Pd8Ta3Si (P-6m2)

Pd8Ta3Si was built from Ni8Ge3Si (P-6m2; itself made from Ni2Ge by substitution) by replacing Ni by Pd, then replacing Ge by Ta.

How was it computed?
Structure relaxed by r2SCAN in the program VASP. Relaxed separately: PBEsol (VASP) and the machine-learned potential SevenNet-0.

Computing times, on virtual CPUs of a shared Intel Xeon server
Method | k-points | One run
r2SCAN (VASP) | 9×9×3 | 3 min on 2 CPUs
PBEsol (VASP) | 9×9×3 | 2.8 min on 1 CPU
SevenNet-0 | n/a | under 1 s on 1 CPU
One run is the wall time to compute the 12-atom cell from scratch, at fixed geometry with those k-points, plus any analysis of its bands, orbitals and charges, which differs between methods.

A machine-learned potential finds that this structure, once disturbed, distorts and gains at least 51 meV per atom. The density of states is a broadened average over interpolated bands, and can be 20% or more from the value at the Fermi level itself.

What does the calculation predict?
Formation energy (eV/atom): r2SCAN gives −0.278, PBEsol gives −0.322, SevenNet-0 gives −0.380
Volume per atom (Å³): r2SCAN gives 15.53, PBEsol gives 15.23, SevenNet-0 gives 15.70
Density of states within 0.4 eV of E_F (states/eV per atom): r2SCAN gives 0.66, PBEsol gives 0.69

It has no band gap in r2SCAN, and the states at the Fermi level are mainly Pd d and Ta d.

What is known of its stability?
At 0 K, SevenNet-0 finds it unstable against strain.

Where are the atoms?
Hexagonal, P-6m2 (No. 187), with a = 4.459 Å, c = 10.825 Å
Si 1e (2/3, 1/3, 0)
Pd 2i (2/3, 1/3, 0.2386), 1c (1/3, 2/3, 0), 2g (0, 0, 0.3748), 2g (0, 0, 0.1269), 1d (1/3, 2/3, 1/2)
Ta 2h (1/3, 2/3, 0.2540), 1f (2/3, 1/3, 1/2)